Relaxed structures: CuGaS2

Biaxial strain was applied to CuGaS2 in the (0001) plane. Positive strain is tensile. Indices refer to the conventional cell of the ordered crystal (R-3m). On the cubic axes of the simpler crystal in which Cu and Ga aren't told apart, (0001) is of the type {111}. The atoms and the rest of the lattice relaxed, so that the only stress is the imposed one.

CuGaS2 (R-3m), relaxed in LDA (SIESTA):
{"group": "R-3m", "cell": {"a": 3.491, "c": 17.087}, "sites": [["Cu", "3b", 0, 0, 0.5], ["Ga", "3a", 0, 0, 0], ["S", "6c", 0, 0, 0.2483]]}

CuGaS2 (R-3m), -3% biaxial strain in the (0001) plane, relaxed in r2SCAN (VASP):
{"group": "R-3m", "cell": {"a": 3.421, "c": 17.805}, "sites": [["Cu", "3b", 0, 0, 0.5], ["Ga", "3a", 0, 0, 0], ["S", "6c", 0, 0, 0.2516]]}

CuGaS2 (R-3m), -3% biaxial strain in the (0001) plane, relaxed in PBEsol (VASP):
{"group": "R-3m", "cell": {"a": 3.4, "c": 17.613}, "sites": [["Cu", "3b", 0, 0, 0.5], ["Ga", "3a", 0, 0, 0], ["S", "6c", 0, 0, 0.2495]]}

CuGaS2 (R-3m), -3% biaxial strain in the (0001) plane, relaxed in LDA (SIESTA):
{"group": "R-3m", "cell": {"a": 3.386, "c": 17.539}, "sites": [["Cu", "3b", 0, 0, 0.5], ["Ga", "3a", 0, 0, 0], ["S", "6c", 0, 0, 0.2489]]}

CuGaS2 (R-3m), -1.5% biaxial strain in the (0001) plane, relaxed in r2SCAN (VASP):
{"group": "R-3m", "cell": {"a": 3.474, "c": 17.598}, "sites": [["Cu", "3b", 0, 0, 0.5], ["Ga", "3a", 0, 0, 0], ["S", "6c", 0, 0, 0.2513]]}

CuGaS2 (R-3m), -1.5% biaxial strain in the (0001) plane, relaxed in PBEsol (VASP):
{"group": "R-3m", "cell": {"a": 3.452, "c": 17.378}, "sites": [["Cu", "3b", 0, 0, 0.5], ["Ga", "3a", 0, 0, 0], ["S", "6c", 0, 0, 0.2492]]}

CuGaS2 (R-3m), -1.5% biaxial strain in the (0001) plane, relaxed in LDA (SIESTA):
{"group": "R-3m", "cell": {"a": 3.438, "c": 17.31}, "sites": [["Cu", "3b", 0, 0, 0.5], ["Ga", "3a", 0, 0, 0], ["S", "6c", 0, 0, 0.2486]]}

CuGaS2 (R-3m), +1.5% biaxial strain in the (0001) plane, relaxed in r2SCAN (VASP):
{"group": "R-3m", "cell": {"a": 3.58, "c": 17.198}, "sites": [["Cu", "3b", 0, 0, 0.5], ["Ga", "3a", 0, 0, 0], ["S", "6c", 0, 0, 0.2509]]}

CuGaS2 (R-3m), +1.5% biaxial strain in the (0001) plane, relaxed in PBEsol (VASP):
{"group": "R-3m", "cell": {"a": 3.558, "c": 16.928}, "sites": [["Cu", "3b", 0, 0, 0.5], ["Ga", "3a", 0, 0, 0], ["S", "6c", 0, 0, 0.2486]]}

CuGaS2 (R-3m), +1.5% biaxial strain in the (0001) plane, relaxed in LDA (SIESTA):
{"group": "R-3m", "cell": {"a": 3.543, "c": 16.871}, "sites": [["Cu", "3b", 0, 0, 0.5], ["Ga", "3a", 0, 0, 0], ["S", "6c", 0, 0, 0.248]]}

CuGaS2 (R-3m), +3% biaxial strain in the (0001) plane, relaxed in r2SCAN (VASP):
{"group": "R-3m", "cell": {"a": 3.633, "c": 17.005}, "sites": [["Cu", "3b", 0, 0, 0.5], ["Ga", "3a", 0, 0, 0], ["S", "6c", 0, 0, 0.2506]]}

CuGaS2 (R-3m), +3% biaxial strain in the (0001) plane, relaxed in PBEsol (VASP):
{"group": "R-3m", "cell": {"a": 3.61, "c": 16.714}, "sites": [["Cu", "3b", 0, 0, 0.5], ["Ga", "3a", 0, 0, 0], ["S", "6c", 0, 0, 0.2483]]}

CuGaS2 (R-3m), +3% biaxial strain in the (0001) plane, relaxed in LDA (SIESTA):
{"group": "R-3m", "cell": {"a": 3.596, "c": 16.659}, "sites": [["Cu", "3b", 0, 0, 0.5], ["Ga", "3a", 0, 0, 0], ["S", "6c", 0, 0, 0.2476]]}

CuGaS2 (R-3m), +3% biaxial strain in the (0001) plane, other dimensions held, relaxed in r2SCAN (VASP):
{"group": "R-3m", "cell": {"a": 3.633, "c": 17.395}, "sites": [["Cu", "3b", 0, 0, 0.5], ["Ga", "3a", 0, 0, 0], ["S", "6c", 0, 0, 0.2513]]}

CuGaS2 (R-3m), +3% biaxial strain in the (0001) plane, other dimensions held, relaxed in PBEsol (VASP):
{"group": "R-3m", "cell": {"a": 3.61, "c": 17.15}, "sites": [["Cu", "3b", 0, 0, 0.5], ["Ga", "3a", 0, 0, 0], ["S", "6c", 0, 0, 0.2489]]}

CuGaS2 (R-3m), +3% biaxial strain in the (0001) plane, other dimensions held, relaxed in LDA (SIESTA):
{"group": "R-3m", "cell": {"a": 3.596, "c": 17.087}, "sites": [["Cu", "3b", 0, 0, 0.5], ["Ga", "3a", 0, 0, 0], ["S", "6c", 0, 0, 0.248]]}
